Relaxed structures: TiTaMoRu

In TiTaMoRu, one Mo atom in 8 was replaced by Hf or W. All runs used one cell of 32 atoms, in which the atoms and the lattice relaxed.

TiTaMoRu (F-43m), relaxed in HSEsol:
{"group": "F-43m", "cell": {"a": 6.225}, "sites": [["Mo", "4d", 0.25, 0.25, 0.75], ["Ru", "4c", 0.25, 0.25, 0.25], ["Ta", "4b", 0, 0, 0.5], ["Ti", "4a", 0, 0, 0]]}

Hf substituting for Mo in TiTaMoRu (F-43m), 1 in 8, relaxed in r2SCAN:
{"group": "F-43m", "cell": {"a": 12.628}, "sites": [["Hf", "4d", 0.25, 0.25, 0.75], ["Mo", "4c", 0.25, 0.25, 0.25], ["Mo", "24f", 0, 0, 0.2499], ["Ru", "4a", 0, 0, 0], ["Ru", "4b", 0, 0, 0.5], ["Ru", "24g", 0.0032, 0.25, 0.75], ["Ta", "16e", 0.1208, 0.1208, 0.8792], ["Ta", "16e", 0.1258, 0.1258, 0.3742], ["Ti", "16e", 0.1204, 0.1204, 0.6204], ["Ti", "16e", 0.1266, 0.1266, 0.1266]]}

Hf substituting for Mo in TiTaMoRu (F-43m), 1 in 8, relaxed in PBEsol:
{"group": "F-43m", "cell": {"a": 12.543}, "sites": [["Hf", "4d", 0.25, 0.25, 0.75], ["Mo", "4c", 0.25, 0.25, 0.25], ["Mo", "24f", 0, 0, 0.2499], ["Ru", "4a", 0, 0, 0], ["Ru", "4b", 0, 0, 0.5], ["Ru", "24g", 0.0025, 0.25, 0.75], ["Ta", "16e", 0.1213, 0.1213, 0.8787], ["Ta", "16e", 0.1258, 0.1258, 0.3742], ["Ti", "16e", 0.1209, 0.1209, 0.6209], ["Ti", "16e", 0.1264, 0.1264, 0.1264]]}

Hf substituting for Mo in TiTaMoRu (F-43m), 1 in 8, relaxed in r2SCAN+SOC:
{"group": "F-43m", "cell": {"a": 12.627}, "sites": [["Hf", "4d", 0.25, 0.25, 0.75], ["Mo", "4c", 0.25, 0.25, 0.25], ["Mo", "24f", 0, 0, 0.2499], ["Ru", "4a", 0, 0, 0], ["Ru", "4b", 0, 0, 0.5], ["Ru", "24g", 0.0035, 0.25, 0.75], ["Ta", "16e", 0.1208, 0.1208, 0.8792], ["Ta", "16e", 0.1258, 0.1258, 0.3742], ["Ti", "16e", 0.1205, 0.1205, 0.6205], ["Ti", "16e", 0.1266, 0.1266, 0.1266]]}

Hf substituting for Mo in TiTaMoRu (F-43m), 1 in 8, relaxed in HSE06:
{"group": "F-43m", "cell": {"a": 12.6}, "sites": [["Hf", "4d", 0.25, 0.25, 0.75], ["Mo", "4c", 0.25, 0.25, 0.25], ["Mo", "24f", 0, 0, 0.25], ["Ru", "4a", 0, 0, 0], ["Ru", "4b", 0, 0, 0.5], ["Ru", "24g", 0.0042, 0.25, 0.75], ["Ta", "16e", 0.1201, 0.1201, 0.8799], ["Ta", "16e", 0.126, 0.126, 0.374], ["Ti", "16e", 0.1196, 0.1196, 0.6196], ["Ti", "16e", 0.1268, 0.1268, 0.1268]]}

Hf substituting for Mo in TiTaMoRu (F-43m), 1 in 8, relaxed in HSEsol:
{"group": "F-43m", "cell": {"a": 12.509}, "sites": [["Hf", "4d", 0.25, 0.25, 0.75], ["Mo", "4c", 0.25, 0.25, 0.25], ["Mo", "24f", 0, 0, 0.2499], ["Ru", "4a", 0, 0, 0], ["Ru", "4b", 0, 0, 0.5], ["Ru", "24g", 0.0038, 0.25, 0.75], ["Ta", "16e", 0.1203, 0.1203, 0.8797], ["Ta", "16e", 0.126, 0.126, 0.374], ["Ti", "16e", 0.1197, 0.1197, 0.6197], ["Ti", "16e", 0.1268, 0.1268, 0.1268]]}

W substituting for Mo in TiTaMoRu (F-43m), 1 in 8, relaxed in r2SCAN:
{"group": "F-43m", "cell": {"a": 12.582}, "sites": [["Mo", "4c", 0.25, 0.25, 0.25], ["Mo", "24f", 0, 0, 0.25], ["Ru", "4a", 0, 0, 0], ["Ru", "4b", 0, 0, 0.5], ["Ru", "24g", 0.0001, 0.25, 0.75], ["Ta", "16e", 0.1247, 0.1247, 0.8753], ["Ta", "16e", 0.125, 0.125, 0.375], ["Ti", "16e", 0.1246, 0.1246, 0.6246], ["Ti", "16e", 0.1251, 0.1251, 0.1251], ["W", "4d", 0.25, 0.25, 0.75]]}

W substituting for Mo in TiTaMoRu (F-43m), 1 in 8, relaxed in PBEsol:
{"group": "F-43m", "cell": {"a": 12.501}, "sites": [["Mo", "4c", 0.25, 0.25, 0.25], ["Mo", "24f", 0, 0, 0.25], ["Ru", "4a", 0, 0, 0], ["Ru", "4b", 0, 0, 0.5], ["Ru", "24g", 0.0001, 0.25, 0.75], ["Ta", "16e", 0.1246, 0.1246, 0.8754], ["Ta", "16e", 0.125, 0.125, 0.375], ["Ti", "16e", 0.1247, 0.1247, 0.6247], ["Ti", "16e", 0.1251, 0.1251, 0.1251], ["W", "4d", 0.25, 0.25, 0.75]]}

W substituting for Mo in TiTaMoRu (F-43m), 1 in 8, relaxed in r2SCAN+SOC:
{"group": "F-43m", "cell": {"a": 12.581}, "sites": [["Mo", "4c", 0.25, 0.25, 0.25], ["Mo", "24f", 0, 0, 0.25], ["Ru", "4a", 0, 0, 0], ["Ru", "4b", 0, 0, 0.5], ["Ru", "24g", 0.0003, 0.25, 0.75], ["Ta", "16e", 0.1246, 0.1246, 0.8754], ["Ta", "16e", 0.125, 0.125, 0.375], ["Ti", "16e", 0.1246, 0.1246, 0.6246], ["Ti", "16e", 0.1251, 0.1251, 0.1251], ["W", "4d", 0.25, 0.25, 0.75]]}

W substituting for Mo in TiTaMoRu (F-43m), 1 in 8, relaxed in HSE06:
{"group": "F-43m", "cell": {"a": 12.544}, "sites": [["Mo", "4c", 0.25, 0.25, 0.25], ["Mo", "24f", 0, 0, 0.25], ["Ru", "4a", 0, 0, 0], ["Ru", "4b", 0, 0, 0.5], ["Ru", "24g", 0.0001, 0.25, 0.75], ["Ta", "16e", 0.1245, 0.1245, 0.8755], ["Ta", "16e", 0.1251, 0.1251, 0.3749], ["Ti", "16e", 0.1245, 0.1245, 0.6245], ["Ti", "16e", 0.1252, 0.1252, 0.1252], ["W", "4d", 0.25, 0.25, 0.75]]}

W substituting for Mo in TiTaMoRu (F-43m), 1 in 8, relaxed in HSEsol:
{"group": "F-43m", "cell": {"a": 12.456}, "sites": [["Mo", "4c", 0.25, 0.25, 0.25], ["Mo", "24f", 0, 0, 0.25], ["Ru", "4a", 0, 0, 0], ["Ru", "4b", 0, 0, 0.5], ["Ru", "24g", 0.0001, 0.25, 0.75], ["Ta", "16e", 0.1245, 0.1245, 0.8755], ["Ta", "16e", 0.1251, 0.1251, 0.3749], ["Ti", "16e", 0.1245, 0.1245, 0.6245], ["Ti", "16e", 0.1252, 0.1252, 0.1252], ["W", "4d", 0.25, 0.25, 0.75]]}
